Relaxed structures: LiH

In LiH, every Li atom was replaced by Na, K or Rb. Each began in the structure of LiH, and the atoms and the lattice relaxed within its symmetry.

KH (Fm-3m), relaxed in LDA (SIESTA):
{"group": "Fm-3m", "cell": {"a": 5.485}, "sites": [["H", "4b", 0, 0, 0.5], ["K", "4a", 0, 0, 0]]}
